Computed properties of TiGe2O6 (C2)

TiGe2O6 was derived from SiO2 (P3221) by replacing Si by Ti, then replacing 66.7% of the Ti by Ge in an ordered pattern.

The geometry is from PBEsol (GPAW, 800 eV cutoff) under symmetry constraints. Single-point runs followed with the hybrid r2SCAN0 (VASP) and SCAN (VASP). Values from the machine-learned potential MACE-MPA-0 follow a separate relaxation.

Computing times, on virtual CPUs of a shared server
Method | k-points | One run
PBEsol (GPAW) | 5×5×4 | 4.2 min on 2 CPUs
SCAN (VASP) | 5×5×4 | not given
r2SCAN0 (VASP) | 3×3×2 | not given
MACE-MPA-0 | n/a | under 1 s on 1 CPU
One run is the wall time to compute the 9-atom cell from scratch, at fixed geometry with those k-points, plus any analysis of its bands, orbitals and charges, which differs between methods.

An atom moved by 0.8 Å as the cell relaxed, so its bonds may not be those that it was built with. In SCAN, the valence edge lies off the points of symmetry and was only roughly located, which at times puts the hole mass 10% or more off.

The crystal is monoclinic, C2 (No. 5), with a = 9.519 Å, b = 4.968 Å, c = 5.781 Å, β = 91.3°. Its sites are O 4c (0.217, 0.123, 0.396), 4c (0.365, 0.729, 0.127), 4c (0.073, 0.654, 0.223); Ge 4c (0.265, 0.275, 0.665); Ti 2a (0, 0.437, 0). Ti has 4 O at 1.81 Å; Ge has 4 O at 1.76 to 1.78 Å.

Band gap (eV): PBEsol gives 3.98, r2SCAN0 gives 6.99, SCAN gives 4.53
Formation energy (eV/atom): PBEsol gives −2.081, MACE-MPA-0 gives −2.260
Volume per atom (Å³): PBEsol gives 15.19, MACE-MPA-0 gives 16.33
Bulk modulus (GPa): MACE-MPA-0 gives 24
Harmonic-mean electron mass (m_e): PBEsol gives 1.199, SCAN gives 1.323
Harmonic-mean hole mass (m_e): SCAN gives 3.82

In PBEsol the gap is indirect; the valence edge is mainly O p; the conduction edge is mainly O s, Ge s, Ti d and O p. In VASP, PBEsol gives a harmonic-mean electron mass of 1.342 m_e. The force field rigid-ion Morse has no result, as it relaxes the crystal to another structure.

At 0 K, MACE-MPA-0 finds no imaginary vibration in a supercell of 72 atoms.